Relaxed structures: NbRu

Shear strain was applied to NbRu between [110] and [001]. The strain is the decrease of the right angle between them, in hundredths of a radian. Only the atoms relaxed in the strained cells.

NbRu (P4/mmm), unstable to distortion according to a learned potential, relaxed in r2SCAN (VASP):
{"group": "P4/mmm", "cell": {"a": 3.058, "c": 3.414}, "sites": [["Nb", "1a", 0, 0, 0], ["Ru", "1d", 0.5, 0.5, 0.5]]}

NbRu (P4/mmm), +1.2% shear strain between [110] and [001], relaxed in PBE (GPAW):
{"group": "C2/m", "cell": {"a": 4.319, "b": 4.319, "c": 3.413, "beta": 90.69}, "sites": [["Nb", "2a", 0, 0, 0], ["Ru", "2d", 0, 0.5, 0.5]]}

NbRu (P4/mmm), +1.2% shear strain between [110] and [001], relaxed in PBEsol (Quantum ESPRESSO):
{"group": "C2/m", "cell": {"a": 4.276, "b": 4.276, "c": 3.38, "beta": 90.69}, "sites": [["Nb", "2a", 0, 0, 0], ["Ru", "2d", 0, 0.5, 0.5]]}

NbRu (P4/mmm), +1.2% shear strain between [110] and [001], relaxed in r2SCAN (VASP):
{"group": "C2/m", "cell": {"a": 4.324, "b": 4.324, "c": 3.416, "beta": 90.69}, "sites": [["Nb", "2a", 0, 0, 0], ["Ru", "2d", 0, 0.5, 0.5]]}

NbRu (P4/mmm), +2.4% shear strain between [110] and [001], relaxed in PBE (GPAW):
{"group": "C2/m", "cell": {"a": 4.319, "b": 4.319, "c": 3.414, "beta": 91.38}, "sites": [["Nb", "2a", 0, 0, 0], ["Ru", "2d", 0, 0.5, 0.5]]}

NbRu (P4/mmm), +2.4% shear strain between [110] and [001], relaxed in PBEsol (Quantum ESPRESSO):
{"group": "C2/m", "cell": {"a": 4.277, "b": 4.276, "c": 3.38, "beta": 91.38}, "sites": [["Nb", "2a", 0, 0, 0], ["Ru", "2d", 0, 0.5, 0.5]]}

NbRu (P4/mmm), +2.4% shear strain between [110] and [001], relaxed in r2SCAN (VASP):
{"group": "C2/m", "cell": {"a": 4.324, "b": 4.324, "c": 3.416, "beta": 91.38}, "sites": [["Nb", "2a", 0, 0, 0], ["Ru", "2d", 0, 0.5, 0.5]]}

NbRu (P4/mmm), +3.6% shear strain between [110] and [001], relaxed in PBE (GPAW):
{"group": "C2/m", "cell": {"a": 4.319, "b": 4.319, "c": 3.414, "beta": 92.06}, "sites": [["Nb", "2a", 0, 0, 0], ["Ru", "2d", 0, 0.5, 0.5]]}

NbRu (P4/mmm), +3.6% shear strain between [110] and [001], relaxed in PBEsol (Quantum ESPRESSO):
{"group": "C2/m", "cell": {"a": 4.277, "b": 4.276, "c": 3.38, "beta": 92.06}, "sites": [["Nb", "2a", 0, 0, 0], ["Ru", "2d", 0, 0.5, 0.5]]}

NbRu (P4/mmm), +3.6% shear strain between [110] and [001], relaxed in r2SCAN (VASP):
{"group": "C2/m", "cell": {"a": 4.325, "b": 4.324, "c": 3.416, "beta": 92.06}, "sites": [["Nb", "2a", 0, 0, 0], ["Ru", "2d", 0, 0.5, 0.5]]}
